Relaxed structures: ScInSb2Te6

In a sheet of ScInSb2Te6, every Te atom was replaced by S or Se. Each began in the structure of ScInSb2Te6, and the atoms and the in-plane lattice relaxed within its symmetry.

A sheet of ScInSb2Te6, relaxed in PBE (CP2K):
10
Lattice="0 4.2735 0 -7.5316 0 0 0 0 20.2443" pbc="T T F"
Te -5.938 2.137 6.536
Te -2.595 0 6.705
In -0.969 2.137 7.749
Sc -5.062 0 8.337
Te -0.064 0 9.962
Te -3.915 2.137 10.109
Sb -6.299 2.137 11.981
Sb -2.578 0 12.251
Te -5.128 0 13.777
Te -1.344 2.137 13.886

A sheet of ScInSb2S6, relaxed in PBEsol (VASP):
10
Lattice="0 3.7703 0 -6.735 0 0 0 0 19.3528" pbc="T T F"
S -5.401 1.885 6.552
S -2.26 0 6.717
In -0.9 1.885 7.624
Sc -4.49 0 7.94
S -6.725 0 9.457
S -3.589 1.885 9.59
Sb -5.615 1.885 11.274
Sb -2.282 0 11.449
S -4.521 0 12.752
S -1.261 1.885 12.865

A sheet of ScInSb2S6, relaxed in PBE (CP2K):
10
Lattice="0 3.8192 0 -6.9103 0 0 0 0 19.3528" pbc="T T F"
S -5.523 1.91 6.506
S -2.329 0 6.714
In -0.891 1.91 7.538
Sc -4.621 0 7.926
S -6.87 0 9.403
S -3.738 1.91 9.577
Sb -5.736 1.91 11.261
Sb -2.332 0 11.54
S -4.627 0 12.781
S -1.34 1.91 12.972

A sheet of ScInSb2Se6, relaxed in PBEsol (VASP):
10
Lattice="0 3.9275 0 -6.9126 0 0 0 0 19.6906" pbc="T T F"
Se -5.503 1.964 6.54
Se -2.351 0 6.655
In -0.937 1.964 7.673
Sc -4.617 0 8.077
Se -0.037 0 9.63
Se -3.595 1.964 9.753
Sb -5.792 1.964 11.525
Sb -2.356 0 11.694
Se -4.681 0 13.125
Se -1.238 1.964 13.207

A sheet of ScInSb2Se6, relaxed in PBE (CP2K):
10
Lattice="0 3.9942 0 -7.0901 0 0 0 0 19.6906" pbc="T T F"
Se -5.638 1.997 6.493
Se -2.414 0 6.631
In -0.938 1.997 7.6
Sc -4.744 0 8.059
Se -0.02 0 9.602
Se -3.734 1.997 9.753
Sb -5.919 1.997 11.525
Sb -2.412 0 11.772
Se -4.793 0 13.161
Se -1.294 1.997 13.283
